Relaxed structures: CsRb2OsO4

In CsRb2OsO4, one Os atom in 4 was replaced by Ru, Rh or Ir. All runs used one cell of 32 atoms, in which the atoms and the lattice relaxed.

CsRb2OsO4 (I-4m2), spin-polarized, relaxed in r2SCAN:
{"group": "I-4m2", "cell": {"a": 6.616, "c": 7.728}, "sites": [["Cs", "2a", 0, 0, 0], ["O", "8h", 0.1963, 0.3037, 0.75], ["Os", "2d", 0, 0.5, 0.75], ["Rb", "2b", 0, 0, 0.5], ["Rb", "2c", 0, 0.5, 0.25]]}

CsRb2OsO4 (I-4m2), spin-polarized, relaxed in PBEsol:
{"group": "I-4m2", "cell": {"a": 6.569, "c": 7.644}, "sites": [["Cs", "2a", 0, 0, 0], ["O", "8h", 0.1977, 0.3023, 0.75], ["Os", "2d", 0, 0.5, 0.75], ["Rb", "2b", 0, 0, 0.5], ["Rb", "2c", 0, 0.5, 0.25]]}

Ru substituting for Os in CsRb2OsO4 (I-4m2), 1 in 4, spin-polarized, relaxed in r2SCAN:
{"group": "I-42m", "cell": {"a": 9.349, "c": 15.512}, "sites": [["Cs", "8i", 0.2427, 0.2427, 0.3776], ["O", "8f", 0, 0.1953, 0], ["O", "8g", 0, 0.2011, 0.5], ["O", "16j", 0.0067, 0.3063, 0.2386], ["Os", "2a", 0, 0, 0], ["Os", "4d", 0, 0.5, 0.25], ["Rb", "4c", 0, 0.5, 0], ["Rb", "4e", 0, 0, 0.2408], ["Rb", "8i", 0.2415, 0.2415, 0.619], ["Ru", "2b", 0, 0, 0.5]]}

Ru substituting for Os in CsRb2OsO4 (I-4m2), 1 in 4, spin-polarized, relaxed in PBEsol:
{"group": "I-42m", "cell": {"a": 9.287, "c": 15.274}, "sites": [["Cs", "8i", 0.2443, 0.2443, 0.3772], ["O", "8f", 0, 0.1968, 0], ["O", "8g", 0, 0.2004, 0.5], ["O", "16j", 0.0023, 0.3034, 0.2452], ["Os", "2a", 0, 0, 0], ["Os", "4d", 0, 0.5, 0.25], ["Rb", "4c", 0, 0.5, 0], ["Rb", "4e", 0, 0, 0.2436], ["Rb", "8i", 0.2427, 0.2427, 0.622], ["Ru", "2b", 0, 0, 0.5]]}

Rh substituting for Os in CsRb2OsO4 (I-4m2), 1 in 4, spin-polarized, relaxed in r2SCAN:
32
Lattice="6.5793 -6.5826 0.0306 6.6035 6.6069 -0.0111 0.0238 6.5698 7.8782" pbc="T T T"
Cs 6.568 -6.481 0.051
O 5.307 4.208 1.4
O 7.95 2.141 1.667
Rh 6.57 -3.284 1.903
O 5.212 -1.941 1.9
O 7.913 -1.924 1.92
Rb 9.91 -0.028 1.932
O 1.354 1.962 1.873
O 11.835 1.961 1.938
Rb 3.32 0.047 2.085
Os 6.674 3.305 2.092
O 7.755 4.702 2.289
O 5.691 2.154 3.022
Rb 6.604 -0.386 4.047
Cs 3.021 3.305 3.953
Cs 10.127 3.299 3.952
Rb 6.616 6.977 3.998
O 4.597 5.401 5.57
O 8.575 1.214 5.7
Rb 6.521 3.248 5.652
O 8.577 5.34 5.835
O 11.179 5.278 5.931
Os 3.298 6.587 5.918
Os 9.852 6.607 5.921
O 8.523 7.938 5.938
O 4.511 1.269 6.026
O 2.029 5.218 6.076
O 4.563 7.955 6.129
Rb 6.557 9.907 6.375
Rb 9.597 3.324 7.773
Rb 3.473 3.277 7.881
Cs 6.595 6.461 7.88

Rh substituting for Os in CsRb2OsO4 (I-4m2), 1 in 4, spin-polarized, relaxed in PBEsol:
32
Lattice="6.5295 -6.533 0.0133 6.5413 6.5448 -0.0186 0.0027 6.5199 7.827" pbc="T T T"
Cs 6.527 -6.371 0.045
O 7.827 2.185 1.392
O 5.184 4.313 1.478
Rb 9.779 0.014 1.844
O 1.346 1.939 1.926
Rh 6.518 -3.262 1.955
O 5.166 -1.923 1.954
O 7.854 -1.907 1.958
O 11.723 1.928 1.967
Os 6.574 3.313 1.986
Rb 3.299 0.049 2.087
O 7.698 4.678 2.25
O 5.61 2.067 2.827
Cs 3.047 3.288 3.913
Cs 9.988 3.261 3.91
Rb 6.53 6.833 3.941
Rb 6.535 -0.362 4.021
Rb 6.468 3.201 5.488
O 8.463 1.229 5.683
O 4.574 5.298 5.666
O 8.472 5.224 5.821
O 8.457 7.814 5.819
O 11.067 5.228 5.887
Os 3.253 6.529 5.88
Os 9.763 6.523 5.869
O 4.5 1.276 5.979
O 1.997 5.186 6.034
O 4.504 7.872 6.087
Rb 6.523 9.785 6.306
Rb 9.47 3.282 7.747
Rb 3.516 3.284 7.813
Cs 6.512 6.329 7.816

Ir substituting for Os in CsRb2OsO4 (I-4m2), 1 in 4, spin-polarized, relaxed in r2SCAN:
{"group": "I-42m", "cell": {"a": 9.357, "c": 15.441}, "sites": [["Cs", "8i", 0.2467, 0.2467, 0.3765], ["Ir", "2b", 0, 0, 0.5], ["O", "8f", 0, 0.1955, 0], ["O", "8g", 0, 0.2006, 0.5], ["O", "16j", 0.001, 0.3044, 0.248], ["Os", "2a", 0, 0, 0], ["Os", "4d", 0, 0.5, 0.25], ["Rb", "4c", 0, 0.5, 0], ["Rb", "4e", 0, 0, 0.248], ["Rb", "8i", 0.2454, 0.2454, 0.6229]]}

Ir substituting for Os in CsRb2OsO4 (I-4m2), 1 in 4, spin-polarized, relaxed in PBEsol:
{"group": "I-42m", "cell": {"a": 9.29, "c": 15.275}, "sites": [["Cs", "8i", 0.2463, 0.2463, 0.3765], ["Ir", "2b", 0, 0, 0.5], ["O", "8f", 0, 0.197, 0], ["O", "8g", 0, 0.2018, 0.5], ["O", "16j", 0.0005, 0.3029, 0.2486], ["Os", "2a", 0, 0, 0], ["Os", "4d", 0, 0.5, 0.25], ["Rb", "4c", 0, 0.5, 0], ["Rb", "4e", 0, 0, 0.2472], ["Rb", "8i", 0.2452, 0.2452, 0.6228]]}
